Relaxed structures: Cu2InGaSe4

In Cu2InGaSe4, one Cu atom in 8 (site 1 of 2) was replaced by Ag or Cd. All runs used one cell of 32 atoms, in which the atoms and the lattice relaxed.

Ag substituting for Cu (site 1 of 2) in Cu2InGaSe4 (I-4), 1 in 8, relaxed in PBE (GPAW):
{"group": "I-4", "cell": {"a": 8.213, "c": 23.247}, "sites": [["Ag", "2a", 0, 0, 0], ["Cu", "2b", 0, 0, 0.5], ["Cu", "2c", 0, 0.5, 0.25], ["Cu", "2d", 0, 0.5, 0.75], ["Cu", "8g", 0.2433, 0.7524, 0.627], ["Ga", "8g", 0.2463, 0.7531, 0.3738], ["In", "4e", 0, 0, 0.2473], ["In", "4f", 0, 0.5, 0.0003], ["Se", "8g", 0.001, 0.2676, 0.8157], ["Se", "8g", 0.0019, 0.7655, 0.5648], ["Se", "8g", 0.0025, 0.2616, 0.313], ["Se", "8g", 0.0034, 0.7515, 0.0706]]}

Cd substituting for Cu (site 1 of 2) in Cu2InGaSe4 (I-4), 1 in 8, relaxed in PBE (GPAW):
{"group": "I-4", "cell": {"a": 8.244, "c": 23.41}, "sites": [["Cd", "2a", 0, 0, 0], ["Cu", "2b", 0, 0, 0.5], ["Cu", "2c", 0, 0.5, 0.25], ["Cu", "2d", 0, 0.5, 0.75], ["Cu", "8g", 0.2415, 0.7518, 0.6274], ["Ga", "8g", 0.2436, 0.2476, 0.6278], ["In", "4e", 0, 0, 0.2482], ["In", "4f", 0, 0.5, 0.5036], ["Se", "8g", 0.0018, 0.7706, 0.5659], ["Se", "8g", 0.0025, 0.2673, 0.815], ["Se", "8g", 0.0026, 0.2635, 0.3131], ["Se", "8g", 0.0032, 0.7474, 0.071]]}
